Relaxed structures: GaN

In GaN, every N atom was replaced by P, As or Sb. Each began in the structure of GaN, and the atoms and the lattice relaxed within its symmetry.

GaP (P63mc), relaxed in PBE (VASP):
{"group": "P6_3mc", "cell": {"a": 3.881, "c": 6.396}, "sites": [["Ga", "2b", "1/3", "2/3", 0.0005], ["P", "2b", "1/3", "2/3", 0.3745]]}

GaP (P63mc), relaxed in PBEsol+D3(BJ) (GPAW):
{"group": "P6_3mc", "cell": {"a": 3.834, "c": 6.32}, "sites": [["Ga", "2b", "1/3", "2/3", 0.0006], ["P", "2b", "1/3", "2/3", 0.3744]]}

GaAs (P63mc), relaxed in PBE (VASP):
{"group": "P6_3mc", "cell": {"a": 4.053, "c": 6.681}, "sites": [["As", "2b", "1/3", "2/3", 0.3746], ["Ga", "2b", "1/3", "2/3", 0.0004]]}

GaAs (P63mc), relaxed in PBEsol+D3(BJ) (GPAW):
{"group": "P6_3mc", "cell": {"a": 3.972, "c": 6.549}, "sites": [["As", "2b", "1/3", "2/3", 0.3744], ["Ga", "2b", "1/3", "2/3", 0.0006]]}

GaAs (P63mc), relaxed in SCAN (GPAW):
{"group": "P6_3mc", "cell": {"a": 3.998, "c": 6.595}, "sites": [["As", "2b", "1/3", "2/3", 0.3744], ["Ga", "2b", "1/3", "2/3", 0.0006]]}

GaSb (P63mc), relaxed in PBE (VASP):
{"group": "P6_3mc", "cell": {"a": 4.381, "c": 7.224}, "sites": [["Ga", "2b", "1/3", "2/3", 0.0005], ["Sb", "2b", "1/3", "2/3", 0.3745]]}

GaSb (P63mc), relaxed in PBEsol+D3(BJ) (GPAW):
{"group": "P6_3mc", "cell": {"a": 4.26, "c": 7.027}, "sites": [["Ga", "2b", "1/3", "2/3", 0.0006], ["Sb", "2b", "1/3", "2/3", 0.3744]]}
